Relaxed structures: FeS2

Biaxial strain was applied to FeS2 in the (001) plane. Positive strain is tensile. The atoms and the rest of the lattice relaxed, so that the only stress is the imposed one.

FeS2 (Pnnm), -2% biaxial strain in the (001) plane, relaxed in PBE (VASP):
{"group": "Pnnm", "cell": {"a": 4.348, "b": 5.302, "c": 3.425}, "sites": [["Fe", "2a", 0, 0, 0], ["S", "4g", 0.2066, 0.3763, 0]]}

FeS2 (Pnnm), -2% biaxial strain in the (001) plane, relaxed in r2SCAN (VASP):
{"group": "Pnnm", "cell": {"a": 4.34, "b": 5.293, "c": 3.412}, "sites": [["Fe", "2a", 0, 0, 0], ["S", "4g", 0.2019, 0.3785, 0]]}

FeS2 (Pnnm), -1% biaxial strain in the (001) plane, relaxed in PBE (VASP):
{"group": "Pnnm", "cell": {"a": 4.392, "b": 5.357, "c": 3.407}, "sites": [["Fe", "2a", 0, 0, 0], ["S", "4g", 0.2058, 0.376, 0]]}

FeS2 (Pnnm), -1% biaxial strain in the (001) plane, relaxed in r2SCAN (VASP):
{"group": "Pnnm", "cell": {"a": 4.384, "b": 5.347, "c": 3.396}, "sites": [["Fe", "2a", 0, 0, 0], ["S", "4g", 0.2009, 0.3784, 0]]}

FeS2 (Pnnm), +1% biaxial strain in the (001) plane, relaxed in PBE (VASP):
{"group": "Pnnm", "cell": {"a": 4.481, "b": 5.465, "c": 3.374}, "sites": [["Fe", "2a", 0, 0, 0], ["S", "4g", 0.2048, 0.3756, 0]]}

FeS2 (Pnnm), +1% biaxial strain in the (001) plane, relaxed in r2SCAN (VASP):
{"group": "Pnnm", "cell": {"a": 4.473, "b": 5.455, "c": 3.365}, "sites": [["Fe", "2a", 0, 0, 0], ["S", "4g", 0.1993, 0.3785, 0]]}

FeS2 (Pnnm), +2% biaxial strain in the (001) plane, relaxed in PBE (VASP):
{"group": "Pnnm", "cell": {"a": 4.525, "b": 5.519, "c": 3.358}, "sites": [["Fe", "2a", 0, 0, 0], ["S", "4g", 0.2045, 0.3755, 0]]}

FeS2 (Pnnm), +2% biaxial strain in the (001) plane, relaxed in r2SCAN (VASP):
{"group": "Pnnm", "cell": {"a": 4.517, "b": 5.509, "c": 3.351}, "sites": [["Fe", "2a", 0, 0, 0], ["S", "4g", 0.1987, 0.3786, 0]]}

FeS2 (Pnnm), +2% biaxial strain in the (001) plane, other dimensions held, relaxed in PBE (VASP):
{"group": "Pnnm", "cell": {"a": 4.525, "b": 5.519, "c": 3.39}, "sites": [["Fe", "2a", 0, 0, 0], ["S", "4g", 0.2054, 0.3756, 0]]}

FeS2 (Pnnm), +2% biaxial strain in the (001) plane, other dimensions held, relaxed in r2SCAN (VASP):
{"group": "Pnnm", "cell": {"a": 4.517, "b": 5.509, "c": 3.38}, "sites": [["Fe", "2a", 0, 0, 0], ["S", "4g", 0.1992, 0.3788, 0]]}
